Relaxed structures: HfTiFe3As2

In HfTiFe3As2, every As atom was replaced by P or Sb. Each began in the structure of HfTiFe3As2, and the atoms and the lattice relaxed within its symmetry.

HfTiFe3As2 (R3m), relaxed in HSE06 (VASP):
{"group": "R3m", "cell": {"a": 4.018, "c": 19.887}, "sites": [["As", "3a", 0, 0, 0.2553], ["As", "3a", 0, 0, 0.7519], ["Fe", "3a", 0, 0, 0.13], ["Fe", "3a", 0, 0, 0.387], ["Fe", "3a", 0, 0, 0.874], ["Hf", "3a", 0, 0, 0.0005], ["Ti", "3a", 0, 0, 0.5099]]}

HfTiFe3As2 (R3m), relaxed in PBEsol (VASP):
{"group": "R3m", "cell": {"a": 4.032, "c": 19.906}, "sites": [["As", "3a", 0, 0, 0.2546], ["As", "3a", 0, 0, 0.7526], ["Fe", "3a", 0, 0, 0.1301], ["Fe", "3a", 0, 0, 0.3865], ["Fe", "3a", 0, 0, 0.8743], ["Hf", "3a", 0, 0, 0.0002], ["Ti", "3a", 0, 0, 0.5103]]}

HfTiFe3As2 (R3m), relaxed in r2SCAN (VASP):
{"group": "R3m", "cell": {"a": 4.048, "c": 20.009}, "sites": [["As", "3a", 0, 0, 0.2548], ["As", "3a", 0, 0, 0.7524], ["Fe", "3a", 0, 0, 0.13], ["Fe", "3a", 0, 0, 0.3866], ["Fe", "3a", 0, 0, 0.8743], ["Hf", "3a", 0, 0, 0.0004], ["Ti", "3a", 0, 0, 0.51]]}

HfTiFe3As2 (R3m), relaxed in vdW-DF3-opt2 (Quantum ESPRESSO):
{"group": "R3m", "cell": {"a": 4.035, "c": 19.974}, "sites": [["As", "3a", 0, 0, 0.2542], ["As", "3a", 0, 0, 0.7529], ["Fe", "3a", 0, 0, 0.1302], ["Fe", "3a", 0, 0, 0.3868], ["Fe", "3a", 0, 0, 0.8742], ["Hf", "3a", 0, 0, 0.0002], ["Ti", "3a", 0, 0, 0.51]]}

HfTiFe3As2 (R3m), relaxed in revTPSS (VASP):
{"group": "R3m", "cell": {"a": 4.036, "c": 19.897}, "sites": [["As", "3a", 0, 0, 0.2478], ["As", "3a", 0, 0, 0.7452], ["Fe", "3a", 0, 0, 0.1261], ["Fe", "3a", 0, 0, 0.6132], ["Fe", "3a", 0, 0, 0.87], ["Hf", "3a", 0, 0, 0.9999], ["Ti", "3a", 0, 0, 0.4892]]}

HfTiFe3P2 (R3m), relaxed in PBEsol (VASP):
{"group": "R3m", "cell": {"a": 3.926, "c": 19.53}, "sites": [["Fe", "3a", 0, 0, 0.1302], ["Fe", "3a", 0, 0, 0.3879], ["Fe", "3a", 0, 0, 0.8741], ["Hf", "3a", 0, 0, 0.9992], ["P", "3a", 0, 0, 0.252], ["P", "3a", 0, 0, 0.7537], ["Ti", "3a", 0, 0, 0.5114]]}

HfTiFe3P2 (R3m), relaxed in r2SCAN (VASP):
{"group": "R3m", "cell": {"a": 3.94, "c": 19.622}, "sites": [["Fe", "3a", 0, 0, 0.1301], ["Fe", "3a", 0, 0, 0.3881], ["Fe", "3a", 0, 0, 0.8742], ["Hf", "3a", 0, 0, 0.9995], ["P", "3a", 0, 0, 0.2522], ["P", "3a", 0, 0, 0.7534], ["Ti", "3a", 0, 0, 0.511]]}

HfTiFe3P2 (R3m), relaxed in vdW-DF3-opt2 (Quantum ESPRESSO):
{"group": "R3m", "cell": {"a": 3.936, "c": 19.652}, "sites": [["Fe", "3a", 0, 0, 0.1259], ["Fe", "3a", 0, 0, 0.6116], ["Fe", "3a", 0, 0, 0.8697], ["Hf", "3a", 0, 0, 0.0007], ["P", "3a", 0, 0, 0.246], ["P", "3a", 0, 0, 0.7485], ["Ti", "3a", 0, 0, 0.4891]]}

HfTiFe3Sb2 (R3m), relaxed in PBEsol (VASP):
{"group": "R3m", "cell": {"a": 4.212, "c": 20.73}, "sites": [["Fe", "3a", 0, 0, 0.1247], ["Fe", "3a", 0, 0, 0.6153], ["Fe", "3a", 0, 0, 0.8696], ["Hf", "3a", 0, 0, 0.9981], ["Sb", "3a", 0, 0, 0.2474], ["Sb", "3a", 0, 0, 0.7444], ["Ti", "3a", 0, 0, 0.492]]}

HfTiFe3Sb2 (R3m), relaxed in r2SCAN (VASP):
{"group": "R3m", "cell": {"a": 4.232, "c": 20.848}, "sites": [["Fe", "3a", 0, 0, 0.1303], ["Fe", "3a", 0, 0, 0.3849], ["Fe", "3a", 0, 0, 0.8752], ["Hf", "3a", 0, 0, 0.002], ["Sb", "3a", 0, 0, 0.2557], ["Sb", "3a", 0, 0, 0.7525], ["Ti", "3a", 0, 0, 0.5079]]}

HfTiFe3Sb2 (R3m), relaxed in vdW-DF3-opt2 (Quantum ESPRESSO):
{"group": "R3m", "cell": {"a": 4.22, "c": 20.812}, "sites": [["Fe", "3a", 0, 0, 0.1305], ["Fe", "3a", 0, 0, 0.3849], ["Fe", "3a", 0, 0, 0.8752], ["Hf", "3a", 0, 0, 0.002], ["Sb", "3a", 0, 0, 0.2554], ["Sb", "3a", 0, 0, 0.7529], ["Ti", "3a", 0, 0, 0.5077]]}

HfTiFe3Sb2 (R3m), relaxed in revTPSS (VASP):
{"group": "R3m", "cell": {"a": 4.212, "c": 20.714}, "sites": [["Fe", "3a", 0, 0, 0.1251], ["Fe", "3a", 0, 0, 0.6149], ["Fe", "3a", 0, 0, 0.8697], ["Hf", "3a", 0, 0, 0.9983], ["Sb", "3a", 0, 0, 0.2478], ["Sb", "3a", 0, 0, 0.7442], ["Ti", "3a", 0, 0, 0.4916]]}

HfTiFe3Sb2 (R3m), held on the lattice of HfTiFe3As2, relaxed in HSE06 (VASP):
{"group": "R3m", "cell": {"a": 4.018, "c": 19.885}, "sites": [["Fe", "3a", 0, 0, 0.1251], ["Fe", "3a", 0, 0, 0.6153], ["Fe", "3a", 0, 0, 0.8694], ["Hf", "3a", 0, 0, 0.9991], ["Sb", "3a", 0, 0, 0.2486], ["Sb", "3a", 0, 0, 0.7434], ["Ti", "3a", 0, 0, 0.4906]]}

HfTiFe3Sb2 (R3m), held on the lattice of HfTiFe3As2, relaxed in PBEsol (VASP):
{"group": "R3m", "cell": {"a": 4.032, "c": 19.906}, "sites": [["Fe", "3a", 0, 0, 0.1307], ["Fe", "3a", 0, 0, 0.3842], ["Fe", "3a", 0, 0, 0.8752], ["Hf", "3a", 0, 0, 0.0008], ["Sb", "3a", 0, 0, 0.2564], ["Sb", "3a", 0, 0, 0.7517], ["Ti", "3a", 0, 0, 0.5094]]}

HfTiFe3Sb2 (R3m), held on the lattice of HfTiFe3As2, relaxed in r2SCAN (VASP):
{"group": "R3m", "cell": {"a": 4.048, "c": 20.009}, "sites": [["Fe", "3a", 0, 0, 0.1247], ["Fe", "3a", 0, 0, 0.6157], ["Fe", "3a", 0, 0, 0.8694], ["Hf", "3a", 0, 0, 0.9991], ["Sb", "3a", 0, 0, 0.2483], ["Sb", "3a", 0, 0, 0.7436], ["Ti", "3a", 0, 0, 0.4908]]}

HfTiFe3Sb2 (R3m), held on the lattice of HfTiFe3As2, relaxed in vdW-DF3-opt2 (Quantum ESPRESSO):
{"group": "R3m", "cell": {"a": 4.036, "c": 19.975}, "sites": [["Fe", "3a", 0, 0, 0.1248], ["Fe", "3a", 0, 0, 0.6157], ["Fe", "3a", 0, 0, 0.8692], ["Hf", "3a", 0, 0, 0.9991], ["Sb", "3a", 0, 0, 0.248], ["Sb", "3a", 0, 0, 0.7438], ["Ti", "3a", 0, 0, 0.4909]]}
